Relaxed structures: RuMo4

In RuMo4 at 3 GPa, every Mo atom was replaced by Nb or Re. Each began in the structure of RuMo4, and the atoms and the lattice relaxed at 3 GPa within its symmetry.

RuNb4 (I4/mmm), at 3 GPa, relaxed in PBE (VASP):
{"group": "I4/mmm", "cell": {"a": 2.826, "c": 21.631}, "sites": [["Nb", "4e", 0, 0, 0.1953], ["Nb", "4e", 0, 0, 0.4137], ["Ru", "2a", 0, 0, 0]]}

RuRe4 (I4/mmm), at 3 GPa, relaxed in PBE (VASP):
{"group": "I4/mmm", "cell": {"a": 2.743, "c": 19.445}, "sites": [["Re", "4e", 0, 0, 0.2005], ["Re", "4e", 0, 0, 0.4017], ["Ru", "2a", 0, 0, 0]]}
